Relaxed structures: Mg4ZrSnO8

Biaxial strain was applied to Mg4ZrSnO8 in the (001) plane. Positive strain is tensile. Indices refer to the conventional cell of the ordered crystal (P2/m). The atoms and the rest of the lattice relaxed, so that the only stress is the imposed one.

Mg4ZrSnO8 (P2/m), +1.5% biaxial strain in the (001) plane, relaxed in r2SCAN (VASP):
{"group": "P2/m", "cell": {"a": 5.216, "b": 3.138, "c": 9.817, "beta": 90.46}, "sites": [["Mg", "2n", 0.0165, 0.5, 0.714], ["Mg", "2n", 0.4841, 0.5, 0.2086], ["O", "2m", 0.2299, 0, 0.1718], ["O", "2m", 0.2699, 0, 0.6756], ["O", "2n", 0.2019, 0.5, 0.9095], ["O", "2n", 0.2954, 0.5, 0.4073], ["Sn", "1a", 0, 0, 0], ["Zr", "1g", 0.5, 0, 0.5]]}

Mg4ZrSnO8 (P2/m), +1.5% biaxial strain in the (001) plane, relaxed in PBEsol (VASP):
{"group": "P2/m", "cell": {"a": 5.239, "b": 3.138, "c": 9.793, "beta": 90.54}, "sites": [["Mg", "2n", 0.0179, 0.5, 0.713], ["Mg", "2n", 0.4827, 0.5, 0.2086], ["O", "2m", 0.2267, 0, 0.1738], ["O", "2m", 0.2735, 0, 0.6762], ["O", "2n", 0.2038, 0.5, 0.9102], ["O", "2n", 0.2944, 0.5, 0.4093], ["Sn", "1a", 0, 0, 0], ["Zr", "1g", 0.5, 0, 0.5]]}

Mg4ZrSnO8 (P2/m), +3% biaxial strain in the (001) plane, relaxed in r2SCAN (VASP):
{"group": "P2/m", "cell": {"a": 5.293, "b": 3.184, "c": 9.721, "beta": 90.48}, "sites": [["Mg", "2n", 0.0168, 0.5, 0.7113], ["Mg", "2n", 0.4835, 0.5, 0.206], ["O", "2m", 0.236, 0, 0.1691], ["O", "2m", 0.2631, 0, 0.6724], ["O", "2n", 0.1962, 0.5, 0.9071], ["O", "2n", 0.3018, 0.5, 0.4049], ["Sn", "1a", 0, 0, 0], ["Zr", "1g", 0.5, 0, 0.5]]}

Mg4ZrSnO8 (P2/m), +3% biaxial strain in the (001) plane, relaxed in PBEsol (VASP):
{"group": "P2/m", "cell": {"a": 5.316, "b": 3.185, "c": 9.696, "beta": 90.56}, "sites": [["Mg", "2n", 0.0177, 0.5, 0.7106], ["Mg", "2n", 0.4825, 0.5, 0.2064], ["O", "2m", 0.2323, 0, 0.1715], ["O", "2m", 0.2672, 0, 0.6733], ["O", "2n", 0.1983, 0.5, 0.908], ["O", "2n", 0.3007, 0.5, 0.407], ["Sn", "1a", 0, 0, 0], ["Zr", "1g", 0.5, 0, 0.5]]}

Mg4ZrSnO8 (P2/m), +4.5% biaxial strain in the (001) plane, relaxed in r2SCAN (VASP):
{"group": "P2/m", "cell": {"a": 5.37, "b": 3.231, "c": 9.625, "beta": 90.42}, "sites": [["Mg", "2n", 0.0177, 0.5, 0.7046], ["Mg", "2n", 0.4814, 0.5, 0.1997], ["O", "2m", 0.2458, 0, 0.6635], ["O", "2m", 0.2512, 0, 0.161], ["O", "2n", 0.1862, 0.5, 0.9014], ["O", "2n", 0.3133, 0.5, 0.3991], ["Sn", "1a", 0, 0, 0], ["Zr", "1g", 0.5, 0, 0.5]]}

Mg4ZrSnO8 (P2/m), +4.5% biaxial strain in the (001) plane, relaxed in PBEsol (VASP):
{"group": "P2/m", "cell": {"a": 5.394, "b": 3.231, "c": 9.6, "beta": 90.53}, "sites": [["Mg", "2n", 0.0181, 0.5, 0.7063], ["Mg", "2n", 0.4813, 0.5, 0.2024], ["O", "2m", 0.242, 0, 0.1666], ["O", "2m", 0.256, 0, 0.6677], ["O", "2n", 0.1912, 0.5, 0.9043], ["O", "2n", 0.309, 0.5, 0.4032], ["Sn", "1a", 0, 0, 0], ["Zr", "1g", 0.5, 0, 0.5]]}

Mg4ZrSnO8 (P2/m), +4.5% biaxial strain in the (001) plane, other dimensions held, relaxed in r2SCAN (VASP):
{"group": "P2/m", "cell": {"a": 5.37, "b": 3.231, "c": 9.915, "beta": 90.46}, "sites": [["Mg", "2n", 0.0169, 0.5, 0.7071], ["Mg", "2n", 0.4825, 0.5, 0.2023], ["O", "2m", 0.2487, 0, 0.1609], ["O", "2m", 0.2491, 0, 0.6634], ["O", "2n", 0.1853, 0.5, 0.9014], ["O", "2n", 0.3138, 0.5, 0.3994], ["Sn", "1a", 0, 0, 0], ["Zr", "1g", 0.5, 0, 0.5]]}

Mg4ZrSnO8 (P2/m), +4.5% biaxial strain in the (001) plane, other dimensions held, relaxed in PBEsol (VASP):
{"group": "P2/m", "cell": {"a": 5.394, "b": 3.231, "c": 9.893, "beta": 90.53}, "sites": [["Mg", "2n", 0.0162, 0.5, 0.7085], ["Mg", "2n", 0.4833, 0.5, 0.2048], ["O", "2m", 0.2417, 0, 0.1651], ["O", "2m", 0.2568, 0, 0.6661], ["O", "2n", 0.1886, 0.5, 0.9032], ["O", "2n", 0.3113, 0.5, 0.4025], ["Sn", "1a", 0, 0, 0], ["Zr", "1g", 0.5, 0, 0.5]]}
